Relaxed structures: Cd5S4Se

A uniaxial stress strained Cd5S4Se along [010]. Positive strain is tensile. Indices refer to the conventional cell of the ordered crystal (Cm). On the cubic axes of the simpler crystal in which S and Se aren't told apart, [010] is of the type <110>. The atoms and the rest of the lattice relaxed, so that the only stress is the imposed one.

Cd5S4Se (Cm), relaxed in HSE06:
{"group": "Cm", "cell": {"a": 13.924, "b": 4.198, "c": 10.284, "beta": 119.53}, "sites": [["Cd", "2a", 0.0073, 0, 0.0018], ["Cd", "2a", 0.0983, 0.5, 0.3974], ["Cd", "2a", 0.1938, 0, 0.7892], ["Cd", "2a", 0.3025, 0.5, 0.2097], ["Cd", "2a", 0.3981, 0, 0.6016], ["S", "2a", 0.1023, 0.5, 0.1519], ["S", "2a", 0.1975, 0, 0.5441], ["S", "2a", 0.4016, 0, 0.3555], ["S", "2a", 0.4975, 0.5, 0.7475], ["Se", "2a", 0.3012, 0.5, 0.9512]]}

Cd5S4Se (Cm), +1.5% uniaxial strain along [010], relaxed in HSE06:
{"group": "Cm", "cell": {"a": 13.903, "b": 4.261, "c": 10.25, "beta": 120.12}, "sites": [["Cd", "2a", 0.0079, 0, 0.0027], ["Cd", "2a", 0.0988, 0.5, 0.3982], ["Cd", "2a", 0.1942, 0, 0.79], ["Cd", "2a", 0.3032, 0.5, 0.2108], ["Cd", "2a", 0.3986, 0, 0.6025], ["S", "2a", 0.1018, 0.5, 0.1511], ["S", "2a", 0.1968, 0, 0.5431], ["S", "2a", 0.4011, 0, 0.3547], ["S", "2a", 0.4968, 0.5, 0.7466], ["Se", "2a", 0.3006, 0.5, 0.9503]]}

Cd5S4Se (Cm), +1.5% uniaxial strain along [010], relaxed in PBEsol:
{"group": "Cm", "cell": {"a": 13.758, "b": 4.217, "c": 10.142, "beta": 120.15}, "sites": [["Cd", "2a", 0.1014, 0.5, 0.3972], ["Cd", "2a", 0.1966, 0, 0.7888], ["Cd", "2a", 0.306, 0.5, 0.2105], ["Cd", "2a", 0.4013, 0, 0.6019], ["Cd", "2a", 0.4917, 0.5, 0.9971], ["S", "2a", 0.0033, 0, 0.2536], ["S", "2a", 0.0988, 0.5, 0.645], ["S", "2a", 0.3034, 0.5, 0.4573], ["S", "2a", 0.3982, 0, 0.849], ["Se", "2a", 0.1993, 0, 0.0496]]}

Cd5S4Se (Cm), +1.5% uniaxial strain along [010], relaxed in r2SCAN:
{"group": "Cm", "cell": {"a": 13.885, "b": 4.255, "c": 10.234, "beta": 120.2}, "sites": [["Cd", "2a", 0.0081, 0, 0.0029], ["Cd", "2a", 0.0987, 0.5, 0.398], ["Cd", "2a", 0.1941, 0, 0.7897], ["Cd", "2a", 0.3035, 0.5, 0.2111], ["Cd", "2a", 0.3985, 0, 0.6028], ["S", "2a", 0.1019, 0.5, 0.151], ["S", "2a", 0.1965, 0, 0.5428], ["S", "2a", 0.4012, 0, 0.355], ["S", "2a", 0.4967, 0.5, 0.7465], ["Se", "2a", 0.3007, 0.5, 0.9503]]}

Cd5S4Se (Cm), +3% uniaxial strain along [010], relaxed in HSE06:
{"group": "Cm", "cell": {"a": 13.885, "b": 4.324, "c": 10.216, "beta": 120.75}, "sites": [["Cd", "2a", 0.0086, 0, 0.0037], ["Cd", "2a", 0.0994, 0.5, 0.3989], ["Cd", "2a", 0.1947, 0, 0.7907], ["Cd", "2a", 0.304, 0.5, 0.2118], ["Cd", "2a", 0.3991, 0, 0.6034], ["S", "2a", 0.1014, 0.5, 0.1502], ["S", "2a", 0.1961, 0, 0.5421], ["S", "2a", 0.4006, 0, 0.354], ["S", "2a", 0.4962, 0.5, 0.7457], ["Se", "2a", 0.3001, 0.5, 0.9494]]}

Cd5S4Se (Cm), +3% uniaxial strain along [010], relaxed in PBEsol:
{"group": "Cm", "cell": {"a": 13.74, "b": 4.279, "c": 10.108, "beta": 120.81}, "sites": [["Cd", "2a", 0.009, 0, 0.0039], ["Cd", "2a", 0.0993, 0.5, 0.3989], ["Cd", "2a", 0.1945, 0, 0.7903], ["Cd", "2a", 0.3042, 0.5, 0.2123], ["Cd", "2a", 0.3991, 0, 0.6036], ["S", "2a", 0.1013, 0.5, 0.1501], ["S", "2a", 0.1958, 0, 0.5416], ["S", "2a", 0.4007, 0, 0.3542], ["S", "2a", 0.496, 0.5, 0.7454], ["Se", "2a", 0.3002, 0.5, 0.9496]]}

Cd5S4Se (Cm), +3% uniaxial strain along [010], relaxed in r2SCAN:
{"group": "Cm", "cell": {"a": 13.868, "b": 4.318, "c": 10.2, "beta": 120.89}, "sites": [["Cd", "2a", 0.101, 0.5, 0.3964], ["Cd", "2a", 0.1957, 0, 0.7878], ["Cd", "2a", 0.3055, 0.5, 0.2095], ["Cd", "2a", 0.4007, 0, 0.6012], ["Cd", "2a", 0.4912, 0.5, 0.9961], ["S", "2a", 0.004, 0, 0.2545], ["S", "2a", 0.0993, 0.5, 0.6458], ["S", "2a", 0.3042, 0.5, 0.4583], ["S", "2a", 0.3986, 0, 0.8499], ["Se", "2a", 0.1999, 0, 0.0505]]}

Cd5S4Se (Cm), +4.5% uniaxial strain along [010], relaxed in HSE06:
{"group": "Cm", "cell": {"a": 13.868, "b": 4.387, "c": 10.183, "beta": 121.41}, "sites": [["Cd", "2a", 0.0092, 0, 0.0047], ["Cd", "2a", 0.0999, 0.5, 0.3997], ["Cd", "2a", 0.1951, 0, 0.7914], ["Cd", "2a", 0.3047, 0.5, 0.2129], ["Cd", "2a", 0.3996, 0, 0.6041], ["S", "2a", 0.1009, 0.5, 0.1494], ["S", "2a", 0.1954, 0, 0.5412], ["S", "2a", 0.4002, 0, 0.3533], ["S", "2a", 0.4955, 0.5, 0.7448], ["Se", "2a", 0.2995, 0.5, 0.9486]]}

Cd5S4Se (Cm), +4.5% uniaxial strain along [010], relaxed in PBEsol:
{"group": "Cm", "cell": {"a": 13.723, "b": 4.341, "c": 10.074, "beta": 121.52}, "sites": [["Cd", "2a", 0.0096, 0, 0.0049], ["Cd", "2a", 0.0999, 0.5, 0.3997], ["Cd", "2a", 0.1949, 0, 0.7911], ["Cd", "2a", 0.305, 0.5, 0.2135], ["Cd", "2a", 0.3996, 0, 0.6045], ["S", "2a", 0.1008, 0.5, 0.1492], ["S", "2a", 0.1951, 0, 0.5406], ["S", "2a", 0.4002, 0, 0.3534], ["S", "2a", 0.4953, 0.5, 0.7444], ["Se", "2a", 0.2996, 0.5, 0.9487]]}

Cd5S4Se (Cm), +4.5% uniaxial strain along [010], relaxed in r2SCAN:
{"group": "Cm", "cell": {"a": 13.854, "b": 4.381, "c": 10.166, "beta": 121.63}, "sites": [["Cd", "2a", 0.1005, 0.5, 0.3955], ["Cd", "2a", 0.1949, 0, 0.7867], ["Cd", "2a", 0.305, 0.5, 0.2088], ["Cd", "2a", 0.4001, 0, 0.6005], ["Cd", "2a", 0.4905, 0.5, 0.995], ["S", "2a", 0.0048, 0, 0.2555], ["S", "2a", 0.0998, 0.5, 0.6465], ["S", "2a", 0.3049, 0.5, 0.4594], ["S", "2a", 0.3991, 0, 0.8508], ["Se", "2a", 0.2005, 0, 0.0514]]}

Cd5S4Se (Cm), +4.5% uniaxial strain along [010], other dimensions held, relaxed in HSE06:
{"group": "Cm", "cell": {"a": 13.924, "b": 4.387, "c": 10.284, "beta": 119.53}, "sites": [["Cd", "2a", 0.0087, 0, 0.0042], ["Cd", "2a", 0.1, 0.5, 0.3999], ["Cd", "2a", 0.1953, 0, 0.7917], ["Cd", "2a", 0.3041, 0.5, 0.212], ["Cd", "2a", 0.3997, 0, 0.6038], ["S", "2a", 0.1009, 0.5, 0.1497], ["S", "2a", 0.196, 0, 0.5419], ["S", "2a", 0.4001, 0, 0.353], ["S", "2a", 0.4959, 0.5, 0.7453], ["Se", "2a", 0.2993, 0.5, 0.9484]]}

Cd5S4Se (Cm), +4.5% uniaxial strain along [010], other dimensions held, relaxed in PBEsol:
{"group": "Cm", "cell": {"a": 13.779, "b": 4.341, "c": 10.176, "beta": 119.54}, "sites": [["Cd", "2a", 0.0091, 0, 0.0045], ["Cd", "2a", 0.1001, 0.5, 0.4], ["Cd", "2a", 0.1952, 0, 0.7914], ["Cd", "2a", 0.3043, 0.5, 0.2126], ["Cd", "2a", 0.3998, 0, 0.6041], ["S", "2a", 0.1008, 0.5, 0.1495], ["S", "2a", 0.1958, 0, 0.5414], ["S", "2a", 0.4, 0, 0.353], ["S", "2a", 0.4956, 0.5, 0.745], ["Se", "2a", 0.2993, 0.5, 0.9484]]}

Cd5S4Se (Cm), +4.5% uniaxial strain along [010], other dimensions held, relaxed in r2SCAN:
{"group": "Cm", "cell": {"a": 13.905, "b": 4.381, "c": 10.269, "beta": 119.55}, "sites": [["Cd", "2a", 0.1003, 0.5, 0.3959], ["Cd", "2a", 0.1956, 0, 0.7875], ["Cd", "2a", 0.3047, 0.5, 0.2084], ["Cd", "2a", 0.4, 0, 0.6], ["Cd", "2a", 0.491, 0.5, 0.9955], ["S", "2a", 0.0043, 0, 0.255], ["S", "2a", 0.1, 0.5, 0.647], ["S", "2a", 0.3043, 0.5, 0.4585], ["S", "2a", 0.3991, 0, 0.8505], ["Se", "2a", 0.2007, 0, 0.0516]]}
